Sc2HfCdC (P4/mmm)

This crystal was built from Sc2HfInC (P4/mmm) by replacing In by Cd.

Structure relaxed by PBEsol in our DFT code. Relaxed separately: the hybrid HSE06 (our DFT code).

Computing times, on virtual CPUs of a shared AMD EPYC server
Method | k-points | One run
PBEsol (our DFT code) | 9×9×9 | 18 s on 1 CPU
r2SCAN (our DFT code) | 9×9×9 | 37 s on 1 CPU
OFR2 (VASP) | 9×9×9 | not given
HSE06 (our DFT code) | 7×7×7 | 31 s on 4 CPUs
One run is the wall time to compute the 5-atom cell from scratch, at fixed geometry with those k-points, plus any analysis of its bands, orbitals and charges, which differs between methods.

The formation energy's elemental references include diamond-cubic C. The plasma energy is the unscreened one, from the bands' slopes on the Fermi surface, which was sampled on a fine grid of its own, and not on the k-mesh. It is not the plasmon's energy, which is shifted by transitions between bands. Among metals that have been measured, Drude fits to optical data mostly come within 10% of such values for simple and noble metals. They are up to about 40% lower for transition metals and their compounds, and lower still for strongly correlated ones. The mean over directions is a root mean square. Spin-orbit coupling can matter with Hf: in tests on metals with 5d elements, it lowered the plasma energy by 5% typically and 17% at most. The product ρλ of resistivity and mean free path follows from the Fermi surface alone, which was sampled on a fine grid of its own, and not on the k-mesh. It assumes one mean free path λ for all electrons, and gives neither ρ nor λ by itself. The smaller it is, the less resistivity a thin film's or wire's surfaces add. As a guide to real films it is rough: among metals that have been measured, fits to resistivity against thickness match it for some, and are larger for most, at times tenfold. The mean over directions is a harmonic one. Spin-orbit coupling can matter with Hf: in tests on W and Pt, it raised ρλ by 10 to 25%. HSE06 tends to make a metal's bands too wide and its moments too large, so a GGA is often nearer to measurement.

The crystal is tetragonal (P4/mmm). Its primitive cell in fractional coordinates:
a, b, c = 4.482, 4.482, 4.489 Å; α, β, γ = 90°, 90°, 90°
C 0 0 0.5
Sc 0 0.5 0.5
Sc 0.5 0 0.5
Cd 0.5 0.5 0
Hf 0 0 0

At 0 K, PBEsol in the program VASP finds no imaginary vibration at the zone centre, though the machine-learned potential PET-OMAD-S finds a vibration that is very soft or unstable.

Property | PBEsol | HSE06
Formation energy (eV/atom) | −0.505 | −0.577
Volume per atom (Å³) | 18.03 | 18.52
Drude plasma energy (mean over directions), in eV | 1.78 | n/a
Resistivity times mean free path, ρλ (mean over directions), in 10⁻¹⁶ Ω m² | 32.9 | n/a

It has no band gap in PBEsol, and the states at the Fermi level are mainly Sc d and Hf d. It has none in HSE06 either.